Relaxed structures: Al4N2PSb

A uniaxial stress strained Al4N2PSb along [001]. Positive strain is tensile. Indices refer to the conventional cell of the ordered crystal (Pm). The atoms and the rest of the lattice relaxed, so that the only stress is the imposed one.

Al4N2PSb (Pm), relaxed in PBEsol (our DFT code):
{"group": "Pm", "cell": {"a": 5.809, "b": 3.522, "c": 6.301, "beta": 91.25}, "sites": [["Al", "1a", 0.4381, 0, 0.5972], ["Al", "1a", 0.9518, 0, 0.3711], ["Al", "1b", 0.0804, 0.5, 0.784], ["Al", "1b", 0.5255, 0.5, 0.2377], ["N", "1a", 0.1172, 0, 0.6407], ["N", "1a", 0.6191, 0, 0.351], ["P", "1b", 0.1165, 0.5, 0.1768], ["Sb", "1b", 0.6314, 0.5, 0.8415]]}

Al4N2PSb (Pm), relaxed in BLYP (VASP):
{"group": "Pm", "cell": {"a": 5.904, "b": 3.596, "c": 6.45, "beta": 90.61}, "sites": [["Al", "1a", 0.4429, 0, 0.6025], ["Al", "1a", 0.956, 0, 0.3684], ["Al", "1b", 0.0723, 0.5, 0.7821], ["Al", "1b", 0.5232, 0.5, 0.2369], ["N", "1a", 0.1209, 0, 0.6363], ["N", "1a", 0.6199, 0, 0.3548], ["P", "1b", 0.1168, 0.5, 0.1769], ["Sb", "1b", 0.6281, 0.5, 0.8422]]}

Al4N2PSb (Pm), relaxed in LDA (CP2K):
{"group": "Pm", "cell": {"a": 5.764, "b": 3.491, "c": 6.254, "beta": 91.06}, "sites": [["Al", "1a", 0.4397, 0, 0.5993], ["Al", "1a", 0.9531, 0, 0.3701], ["Al", "1b", 0.0771, 0.5, 0.7833], ["Al", "1b", 0.5251, 0.5, 0.2377], ["N", "1a", 0.1185, 0, 0.6393], ["N", "1a", 0.6196, 0, 0.3525], ["P", "1b", 0.1169, 0.5, 0.1756], ["Sb", "1b", 0.6301, 0.5, 0.8421]]}

Al4N2PSb (Pm), +0.5% uniaxial strain along [001], relaxed in PBEsol (our DFT code):
{"group": "Pm", "cell": {"a": 5.801, "b": 3.516, "c": 6.332, "beta": 91.22}, "sites": [["Al", "1a", 0.4388, 0, 0.5975], ["Al", "1a", 0.9525, 0, 0.371], ["Al", "1b", 0.0803, 0.5, 0.7836], ["Al", "1b", 0.5253, 0.5, 0.2378], ["N", "1a", 0.1171, 0, 0.6398], ["N", "1a", 0.6191, 0, 0.3517], ["P", "1b", 0.1161, 0.5, 0.176], ["Sb", "1b", 0.6308, 0.5, 0.8426]]}

Al4N2PSb (Pm), +0.5% uniaxial strain along [001], relaxed in BLYP (VASP):
{"group": "Pm", "cell": {"a": 5.895, "b": 3.593, "c": 6.483, "beta": 90.59}, "sites": [["Al", "1a", 0.4435, 0, 0.6026], ["Al", "1a", 0.9565, 0, 0.3684], ["Al", "1b", 0.0723, 0.5, 0.7815], ["Al", "1b", 0.5231, 0.5, 0.237], ["N", "1a", 0.1208, 0, 0.6356], ["N", "1a", 0.6198, 0, 0.3554], ["P", "1b", 0.1165, 0.5, 0.1765], ["Sb", "1b", 0.6275, 0.5, 0.843]]}

Al4N2PSb (Pm), +0.5% uniaxial strain along [001], relaxed in r2SCAN (our DFT code):
{"group": "Pm", "cell": {"a": 5.799, "b": 3.526, "c": 6.351, "beta": 90.87}, "sites": [["Al", "1a", 0.4407, 0, 0.6002], ["Al", "1a", 0.9539, 0, 0.3702], ["Al", "1b", 0.0778, 0.5, 0.7829], ["Al", "1b", 0.5248, 0.5, 0.237], ["N", "1a", 0.1183, 0, 0.6381], ["N", "1a", 0.619, 0, 0.3532], ["P", "1b", 0.1164, 0.5, 0.176], ["Sb", "1b", 0.629, 0.5, 0.8424]]}

Al4N2PSb (Pm), +0.5% uniaxial strain along [001], relaxed in LDA (CP2K):
{"group": "Pm", "cell": {"a": 5.756, "b": 3.486, "c": 6.285, "beta": 91.03}, "sites": [["Al", "1a", 0.4403, 0, 0.5993], ["Al", "1a", 0.9536, 0, 0.3702], ["Al", "1b", 0.077, 0.5, 0.7831], ["Al", "1b", 0.5249, 0.5, 0.2377], ["N", "1a", 0.1184, 0, 0.6387], ["N", "1a", 0.6195, 0, 0.353], ["P", "1b", 0.1166, 0.5, 0.1751], ["Sb", "1b", 0.6296, 0.5, 0.8429]]}

Al4N2PSb (Pm), +1% uniaxial strain along [001], relaxed in PBEsol (our DFT code):
{"group": "Pm", "cell": {"a": 5.793, "b": 3.511, "c": 6.364, "beta": 91.18}, "sites": [["Al", "1a", 0.4395, 0, 0.5977], ["Al", "1a", 0.9531, 0, 0.3709], ["Al", "1b", 0.0801, 0.5, 0.7831], ["Al", "1b", 0.5251, 0.5, 0.238], ["N", "1a", 0.117, 0, 0.639], ["N", "1a", 0.6191, 0, 0.3525], ["P", "1b", 0.1158, 0.5, 0.1753], ["Sb", "1b", 0.6302, 0.5, 0.8436]]}

Al4N2PSb (Pm), +1% uniaxial strain along [001], relaxed in BLYP (VASP):
{"group": "Pm", "cell": {"a": 5.887, "b": 3.589, "c": 6.515, "beta": 90.56}, "sites": [["Al", "1a", 0.4442, 0, 0.6027], ["Al", "1a", 0.957, 0, 0.3684], ["Al", "1b", 0.0723, 0.5, 0.7808], ["Al", "1b", 0.5229, 0.5, 0.2372], ["N", "1a", 0.1208, 0, 0.6348], ["N", "1a", 0.6197, 0, 0.356], ["P", "1b", 0.1161, 0.5, 0.1763], ["Sb", "1b", 0.627, 0.5, 0.8438]]}

Al4N2PSb (Pm), +1% uniaxial strain along [001], relaxed in r2SCAN (our DFT code):
{"group": "Pm", "cell": {"a": 5.791, "b": 3.521, "c": 6.382, "beta": 90.84}, "sites": [["Al", "1a", 0.4413, 0, 0.6004], ["Al", "1a", 0.9545, 0, 0.3702], ["Al", "1b", 0.0777, 0.5, 0.7824], ["Al", "1b", 0.5247, 0.5, 0.2371], ["N", "1a", 0.1182, 0, 0.6373], ["N", "1a", 0.6189, 0, 0.3539], ["P", "1b", 0.1161, 0.5, 0.1754], ["Sb", "1b", 0.6285, 0.5, 0.8433]]}

Al4N2PSb (Pm), +1% uniaxial strain along [001], relaxed in LDA (CP2K):
{"group": "Pm", "cell": {"a": 5.748, "b": 3.481, "c": 6.317, "beta": 91.0}, "sites": [["Al", "1a", 0.4409, 0, 0.5994], ["Al", "1a", 0.9542, 0, 0.3702], ["Al", "1b", 0.077, 0.5, 0.7827], ["Al", "1b", 0.5247, 0.5, 0.2377], ["N", "1a", 0.1184, 0, 0.638], ["N", "1a", 0.6195, 0, 0.3536], ["P", "1b", 0.1163, 0.5, 0.1746], ["Sb", "1b", 0.629, 0.5, 0.8438]]}

Al4N2PSb (Pm), +1.5% uniaxial strain along [001], relaxed in PBEsol (our DFT code):
{"group": "Pm", "cell": {"a": 5.784, "b": 3.506, "c": 6.395, "beta": 91.14}, "sites": [["Al", "1a", 0.4402, 0, 0.5979], ["Al", "1a", 0.9538, 0, 0.3708], ["Al", "1b", 0.08, 0.5, 0.7826], ["Al", "1b", 0.5249, 0.5, 0.2381], ["N", "1a", 0.117, 0, 0.6382], ["N", "1a", 0.6191, 0, 0.3532], ["P", "1b", 0.1154, 0.5, 0.1746], ["Sb", "1b", 0.6296, 0.5, 0.8446]]}

Al4N2PSb (Pm), +1.5% uniaxial strain along [001], relaxed in BLYP (VASP):
{"group": "Pm", "cell": {"a": 5.879, "b": 3.585, "c": 6.547, "beta": 90.54}, "sites": [["Al", "1a", 0.4448, 0, 0.6028], ["Al", "1a", 0.9575, 0, 0.3685], ["Al", "1b", 0.0723, 0.5, 0.7801], ["Al", "1b", 0.5227, 0.5, 0.2373], ["N", "1a", 0.1208, 0, 0.6341], ["N", "1a", 0.6196, 0, 0.3565], ["P", "1b", 0.1158, 0.5, 0.1762], ["Sb", "1b", 0.6265, 0.5, 0.8446]]}

Al4N2PSb (Pm), +1.5% uniaxial strain along [001], relaxed in r2SCAN (our DFT code):
{"group": "Pm", "cell": {"a": 5.783, "b": 3.517, "c": 6.414, "beta": 90.82}, "sites": [["Al", "1a", 0.4419, 0, 0.6005], ["Al", "1a", 0.9551, 0, 0.3701], ["Al", "1b", 0.0777, 0.5, 0.7819], ["Al", "1b", 0.5246, 0.5, 0.2372], ["N", "1a", 0.1182, 0, 0.6366], ["N", "1a", 0.6189, 0, 0.3546], ["P", "1b", 0.1157, 0.5, 0.175], ["Sb", "1b", 0.6279, 0.5, 0.8441]]}

Al4N2PSb (Pm), +1.5% uniaxial strain along [001], relaxed in LDA (CP2K):
{"group": "Pm", "cell": {"a": 5.74, "b": 3.476, "c": 6.348, "beta": 90.98}, "sites": [["Al", "1a", 0.4414, 0, 0.5995], ["Al", "1a", 0.9549, 0, 0.3701], ["Al", "1b", 0.0769, 0.5, 0.7823], ["Al", "1b", 0.5246, 0.5, 0.2378], ["N", "1a", 0.1183, 0, 0.6373], ["N", "1a", 0.6195, 0, 0.3543], ["P", "1b", 0.1159, 0.5, 0.1741], ["Sb", "1b", 0.6285, 0.5, 0.8447]]}

Al4N2PSb (Pm), +1.5% uniaxial strain along [001], other dimensions held, relaxed in PBEsol (our DFT code):
{"group": "Pm", "cell": {"a": 5.809, "b": 3.522, "c": 6.395, "beta": 91.27}, "sites": [["Al", "1a", 0.44, 0, 0.5979], ["Al", "1a", 0.9535, 0, 0.3707], ["Al", "1b", 0.0795, 0.5, 0.7825], ["Al", "1b", 0.525, 0.5, 0.2381], ["N", "1a", 0.1175, 0, 0.6384], ["N", "1a", 0.6192, 0, 0.3531], ["P", "1b", 0.1156, 0.5, 0.1755], ["Sb", "1b", 0.6298, 0.5, 0.8439]]}

Al4N2PSb (Pm), +1.5% uniaxial strain along [001], other dimensions held, relaxed in BLYP (VASP):
{"group": "Pm", "cell": {"a": 5.903, "b": 3.597, "c": 6.547, "beta": 90.61}, "sites": [["Al", "1a", 0.4445, 0, 0.6027], ["Al", "1a", 0.9574, 0, 0.3685], ["Al", "1b", 0.0717, 0.5, 0.7802], ["Al", "1b", 0.5227, 0.5, 0.2371], ["N", "1a", 0.1212, 0, 0.6343], ["N", "1a", 0.6198, 0, 0.3565], ["P", "1b", 0.116, 0.5, 0.1768], ["Sb", "1b", 0.6267, 0.5, 0.844]]}

Al4N2PSb (Pm), +1.5% uniaxial strain along [001], other dimensions held, relaxed in r2SCAN (our DFT code):
{"group": "Pm", "cell": {"a": 5.806, "b": 3.532, "c": 6.414, "beta": 90.91}, "sites": [["Al", "1a", 0.4418, 0, 0.6005], ["Al", "1a", 0.9548, 0, 0.3701], ["Al", "1b", 0.0772, 0.5, 0.7818], ["Al", "1b", 0.5246, 0.5, 0.2371], ["N", "1a", 0.1186, 0, 0.6368], ["N", "1a", 0.619, 0, 0.3544], ["P", "1b", 0.1159, 0.5, 0.1757], ["Sb", "1b", 0.628, 0.5, 0.8434]]}

Al4N2PSb (Pm), +1.5% uniaxial strain along [001], other dimensions held, relaxed in LDA (CP2K):
{"group": "Pm", "cell": {"a": 5.764, "b": 3.491, "c": 6.348, "beta": 91.09}, "sites": [["Al", "1a", 0.4413, 0, 0.5995], ["Al", "1a", 0.9546, 0, 0.3701], ["Al", "1b", 0.0764, 0.5, 0.7822], ["Al", "1b", 0.5246, 0.5, 0.2377], ["N", "1a", 0.1188, 0, 0.6375], ["N", "1a", 0.6196, 0, 0.3542], ["P", "1b", 0.1161, 0.5, 0.1748], ["Sb", "1b", 0.6287, 0.5, 0.844]]}
